Relaxed structures: Sn2GeSTe2

Hydrostatic pressure was applied to Sn2GeSTe2. The atoms and the lattice relaxed at each pressure.

Sn2GeSTe2 (P3m1), relaxed in r2SCAN (our DFT code):
{"group": "P3m1", "cell": {"a": 4.251, "c": 11.062}, "sites": [["Ge", "1b", "1/3", "2/3", 0.5033], ["S", "1a", 0, 0, 0.6773], ["Sn", "1a", 0, 0, 0.1558], ["Sn", "1c", "2/3", "1/3", 0.789], ["Te", "1b", "1/3", "2/3", 0.0022], ["Te", "1c", "2/3", "1/3", 0.3724]]}

Sn2GeSTe2 (P3m1), relaxed in LDA (SIESTA):
{"group": "P3m1", "cell": {"a": 4.216, "c": 10.395}, "sites": [["Ge", "1b", "1/3", "2/3", 0.5164], ["S", "1a", 0, 0, 0.6625], ["Sn", "1a", 0, 0, 0.166], ["Sn", "1c", "2/3", "1/3", 0.7941], ["Te", "1b", "1/3", "2/3", 0.993], ["Te", "1c", "2/3", "1/3", 0.3679]]}

Sn2GeSTe2 (P3m1), at 2 GPa, relaxed in r2SCAN (our DFT code):
{"group": "P3m1", "cell": {"a": 4.213, "c": 10.626}, "sites": [["Ge", "1b", "1/3", "2/3", 0.5085], ["S", "1a", 0, 0, 0.6717], ["Sn", "1a", 0, 0, 0.1606], ["Sn", "1c", "2/3", "1/3", 0.7912], ["Te", "1b", "1/3", "2/3", 0.9979], ["Te", "1c", "2/3", "1/3", 0.37]]}

Sn2GeSTe2 (P3m1), at 2 GPa, relaxed in PBEsol (our DFT code):
{"group": "P3m1", "cell": {"a": 4.179, "c": 10.252}, "sites": [["Ge", "1b", "1/3", "2/3", 0.5181], ["S", "1a", 0, 0, 0.6616], ["Sn", "1a", 0, 0, 0.1674], ["Sn", "1c", "2/3", "1/3", 0.7936], ["Te", "1b", "1/3", "2/3", 0.9915], ["Te", "1c", "2/3", "1/3", 0.3678]]}

Sn2GeSTe2 (P3m1), at 2 GPa, relaxed in LDA (SIESTA):
{"group": "P3m1", "cell": {"a": 4.176, "c": 10.223}, "sites": [["Ge", "1b", "1/3", "2/3", 0.519], ["S", "1a", 0, 0, 0.6598], ["Sn", "1a", 0, 0, 0.1683], ["Sn", "1c", "2/3", "1/3", 0.7953], ["Te", "1b", "1/3", "2/3", 0.9909], ["Te", "1c", "2/3", "1/3", 0.3668]]}

Sn2GeSTe2 (P3m1), at 4 GPa, relaxed in r2SCAN (our DFT code):
{"group": "P3m1", "cell": {"a": 4.177, "c": 10.37}, "sites": [["Ge", "1b", "1/3", "2/3", 0.5122], ["S", "1a", 0, 0, 0.6678], ["Sn", "1a", 0, 0, 0.1637], ["Sn", "1c", "2/3", "1/3", 0.7927], ["Te", "1b", "1/3", "2/3", 0.995], ["Te", "1c", "2/3", "1/3", 0.3686]]}

Sn2GeSTe2 (P3m1), at 4 GPa, relaxed in PBEsol (our DFT code):
{"group": "P3m1", "cell": {"a": 4.142, "c": 10.098}, "sites": [["Ge", "1b", "1/3", "2/3", 0.5208], ["S", "1a", 0, 0, 0.6588], ["Sn", "1a", 0, 0, 0.1695], ["Sn", "1c", "2/3", "1/3", 0.7945], ["Te", "1b", "1/3", "2/3", 0.9895], ["Te", "1c", "2/3", "1/3", 0.367]]}

Sn2GeSTe2 (P3m1), at 4 GPa, relaxed in LDA (SIESTA):
{"group": "P3m1", "cell": {"a": 4.143, "c": 10.086}, "sites": [["Ge", "1b", "1/3", "2/3", 0.5212], ["S", "1a", 0, 0, 0.6575], ["Sn", "1a", 0, 0, 0.1701], ["Sn", "1c", "2/3", "1/3", 0.7962], ["Te", "1b", "1/3", "2/3", 0.9893], ["Te", "1c", "2/3", "1/3", 0.3658]]}

Sn2GeSTe2 (P3m1), at 8 GPa, relaxed in r2SCAN (our DFT code):
{"group": "P3m1", "cell": {"a": 4.115, "c": 10.05}, "sites": [["Ge", "1b", "1/3", "2/3", 0.5174], ["S", "1a", 0, 0, 0.6623], ["Sn", "1a", 0, 0, 0.1678], ["Sn", "1c", "2/3", "1/3", 0.7945], ["Te", "1b", "1/3", "2/3", 0.9912], ["Te", "1c", "2/3", "1/3", 0.3668]]}

Sn2GeSTe2 (P3m1), at 8 GPa, relaxed in PBEsol (our DFT code):
{"group": "P3m1", "cell": {"a": 4.079, "c": 9.873}, "sites": [["Ge", "1b", "1/3", "2/3", 0.5242], ["S", "1a", 0, 0, 0.6556], ["Sn", "1a", 0, 0, 0.1718], ["Sn", "1c", "2/3", "1/3", 0.7949], ["Te", "1b", "1/3", "2/3", 0.9871], ["Te", "1c", "2/3", "1/3", 0.3664]]}

Sn2GeSTe2 (P3m1), at 8 GPa, relaxed in LDA (SIESTA):
{"group": "P3m1", "cell": {"a": 4.083, "c": 9.874}, "sites": [["Ge", "1b", "1/3", "2/3", 0.524], ["S", "1a", 0, 0, 0.655], ["Sn", "1a", 0, 0, 0.172], ["Sn", "1c", "2/3", "1/3", 0.7966], ["Te", "1b", "1/3", "2/3", 0.9873], ["Te", "1c", "2/3", "1/3", 0.3651]]}
